Monoclinic TlAsP2Se6 from first principles

This crystal was built from TlSbP2S6 (P21) by replacing Sb by As, then replacing S by Se.

Method
VASP relaxed the cell in PBEsol, with PBE PAW potentials (P, As, Se, Tl_d), a 520 eV cutoff, Gaussian smearing of 0.02 eV. That geometry also served for the hybrid HSE06 (VASP).

Computing times, on virtual CPUs of a shared Intel Xeon server
Method | k-points | One run
PBEsol (VASP) | 4×3×3 | not given
r2SCAN (GPAW) | 4×3×3 | 22 min on 8 CPUs
MN15 (VASP) | 2×2×1 | not given
HSE06 (VASP) | 2×2×1 | not given
One run is the wall time to compute the 20-atom cell from scratch, at fixed geometry with those k-points, plus any analysis of its bands, orbitals and charges, which differs between methods.

Spin-orbit coupling is left out of the properties listed below, though the crystal holds Tl. The formation energy's elemental references include orthorhombic P.

Structure
The crystal is monoclinic (P21). Its primitive cell in extended XYZ format, in Å:
20
Lattice="6.6879 0 0.1119 0 7.9144 0 -0.1716 0 9.7092" pbc="T T T"
P 1.225 2.386 3.207
P 5.291 6.343 6.614
P 1.98 4.039 1.888
P 4.536 0.082 7.933
Se 0.458 5.595 7.374
Se 6.058 1.638 2.447
Se 0.527 5.631 2.244
Se 5.989 1.674 7.577
Se 0.897 3.447 5.199
Se 5.62 7.404 4.622
Se 2.106 3.268 9.627
Se 4.411 7.225 0.194
Se 2.746 0.756 3.251
Se 3.771 4.713 6.57
Se 2.72 0.617 6.73
Se 3.797 4.574 3.091
As 2.177 5.517 4.744
As 4.339 1.56 5.078
Tl 1.181 0.068 0.07
Tl 5.335 4.026 9.751

Properties
Property | Method and value
Band gap (eV) | PBEsol gives 1.09, HSE06 gives 1.70
Formation energy (eV/atom) | PBEsol gives −0.133
Volume per atom (Å³) | PBEsol gives 25.70

In PBEsol the gap is indirect; the valence edge is mainly Se p and Tl s; the conduction edge is mainly Se p and As p. MN15 typically makes a semiconductor's gap 1.1 eV too wide. The hybrid MN15 in the program VASP disagrees on the band gap, giving 3.22 eV. The machine-learned potential MACE-MPA-0 disagrees on the volume per atom, giving 30.49 Å³.

Stability
At 0 K, the machine-learned potential MACE-MPA-0 finds no imaginary vibration in a supercell of 80 atoms.